Relaxed structures: HfMoGe

Films of HfMoGe were cut with (001) or (100) faces. Each has the bulk's composition, and bare surfaces. The in-plane lattice was held at the bulk's, and all atoms relaxed.

The (100) surface of HfMoGe (Pnma), 10.4 Å film, relaxed in r2SCAN:
18
Lattice="3.5282 0 0 0 8.3127 0 0 0 22.7463" pbc="T T F"
Hf 0.882 5.532 6.747
Mo 0.882 0.505 7.265
Ge 0.882 2.981 7.713
Ge 2.646 7.21 7.852
Mo 2.646 4.686 8.711
Hf 2.646 1.381 9.252
Hf 0.882 6.917 9.99
Mo 0.882 3.648 10.528
Ge 0.882 1.139 11.376
Ge 2.646 5.296 11.371
Mo 2.646 7.804 12.219
Hf 2.646 2.761 12.756
Hf 0.882 5.537 13.495
Mo 0.882 0.529 14.035
Ge 0.882 3.054 14.894
Ge 2.646 7.138 15.033
Mo 2.646 4.662 15.482
Hf 2.646 1.375 16

The (100) surface of HfMoGe (Pnma), 10.4 Å film, relaxed in PBEsol:
18
Lattice="3.4959 0 0 0 8.2697 0 0 0 22.7463" pbc="T T F"
Hf 0.874 5.52 6.763
Mo 0.874 0.496 7.272
Ge 0.874 2.963 7.709
Ge 2.622 7.17 7.902
Mo 2.622 4.664 8.723
Hf 2.622 1.382 9.258
Hf 0.874 6.877 10.005
Mo 0.874 3.622 10.514
Ge 0.874 1.129 11.368
Ge 2.622 5.264 11.378
Mo 2.622 7.757 12.232
Hf 2.622 2.743 12.741
Hf 0.874 5.517 13.489
Mo 0.874 0.529 14.023
Ge 0.874 3.035 14.844
Ge 2.622 7.098 15.037
Mo 2.622 4.631 15.474
Hf 2.622 1.386 15.984
